Relaxed structures: Sr2Zn6Ga3

The outermost plane of Ga on both faces of a (10-10) film of Sr2Zn6Ga3 was replaced by Al, In or Tl. The film has 22 atoms in its cell. They relaxed, at the in-plane lattice that an earlier step gave it.

A (10-10) film of Sr2Zn6Ga3, about 13 Å thick (on the ordered crystal's own axes), relaxed in PBEsol:
22
Lattice="7.6926 0 0 0 4.2051 0 0 0 24.5649" pbc="T T F"
Ga 5.389 2.103 6.426
Sr 0.068 0 6.705
Zn 4.589 0 7.563
Zn 3.11 2.103 7.664
Ga 0.895 2.103 8.96
Zn 6.036 2.103 8.987
Zn 2.293 0 9.082
Zn 4.542 0 10.134
Zn 2.634 2.103 10.917
Sr 7.583 0 11.227
Ga 5.169 2.103 11.404
Ga 1.323 2.103 13.161
Sr 3.736 0 13.338
Zn 6.481 2.103 13.648
Zn 0.696 0 14.431
Zn 6.139 0 15.482
Zn 2.19 2.103 15.577
Ga 4.742 2.103 15.605
Zn 6.957 2.103 16.901
Zn 0.743 0 17.002
Sr 3.915 0 17.86
Ga 1.543 2.103 18.139

A (10-10) film of Sr2Zn6Ga3, about 13 Å thick (on the ordered crystal's own axes), with Al for the outermost Ga, relaxed in PBEsol:
22
Lattice="7.6926 0 0 0 4.2051 0 0 0 24.7177" pbc="T T F"
Al 5.328 2.103 6.451
Sr 0.126 0 6.795
Zn 4.592 0 7.664
Zn 3.085 2.103 7.746
Zn 6.032 2.103 9.021
Ga 0.893 2.103 9.058
Zn 2.298 0 9.199
Zn 4.558 0 10.217
Zn 2.637 2.103 11.004
Sr 7.583 0 11.316
Ga 5.178 2.103 11.466
Ga 1.331 2.103 13.251
Sr 3.737 0 13.402
Zn 6.484 2.103 13.714
Zn 0.711 0 14.501
Zn 6.145 0 15.519
Zn 2.186 2.103 15.697
Ga 4.739 2.103 15.66
Zn 6.932 2.103 16.971
Zn 0.745 0 17.054
Sr 3.972 0 17.923
Al 1.481 2.103 18.267

A (10-10) film of Sr2Zn6Ga3, about 13 Å thick (on the ordered crystal's own axes), with In for the outermost Ga, relaxed in PBEsol:
22
Lattice="7.6926 0 0 0 4.2051 0 0 0 24.7177" pbc="T T F"
In 5.347 2.103 6.102
Sr 0.229 0 6.716
Zn 3.042 2.103 7.658
Zn 4.607 0 7.776
Ga 0.878 2.103 9.021
Zn 6.008 2.103 9.005
Zn 2.31 0 9.175
Zn 4.521 0 10.284
Zn 2.62 2.103 10.982
Sr 7.573 0 11.279
Ga 5.174 2.103 11.476
Ga 1.328 2.103 13.242
Sr 3.727 0 13.438
Zn 6.466 2.103 13.736
Zn 0.675 0 14.433
Zn 6.156 0 15.542
Zn 2.162 2.103 15.712
Ga 4.724 2.103 15.697
Zn 0.761 0 16.942
Zn 6.889 2.103 17.06
Sr 4.075 0 18.002
In 1.501 2.103 18.616

A (10-10) film of Sr2Zn6Ga3, about 13 Å thick (on the ordered crystal's own axes), with Tl for the outermost Ga, relaxed in PBEsol:
22
Lattice="7.6926 0 0 0 4.2051 0 0 0 24.7177" pbc="T T F"
Tl 5.336 2.103 5.963
Sr 0.22 0 6.743
Zn 3.052 2.103 7.659
Zn 4.62 0 7.79
Ga 0.88 2.103 9.022
Zn 5.999 2.103 8.991
Zn 2.313 0 9.178
Zn 4.518 0 10.297
Zn 2.622 2.103 10.98
Sr 7.573 0 11.276
Ga 5.177 2.103 11.473
Ga 1.33 2.103 13.244
Sr 3.727 0 13.442
Zn 6.468 2.103 13.737
Zn 0.671 0 14.421
Zn 6.159 0 15.539
Zn 2.153 2.103 15.727
Ga 4.726 2.103 15.696
Zn 0.773 0 16.928
Zn 6.898 2.103 17.059
Sr 4.066 0 17.975
Tl 1.49 2.103 18.755
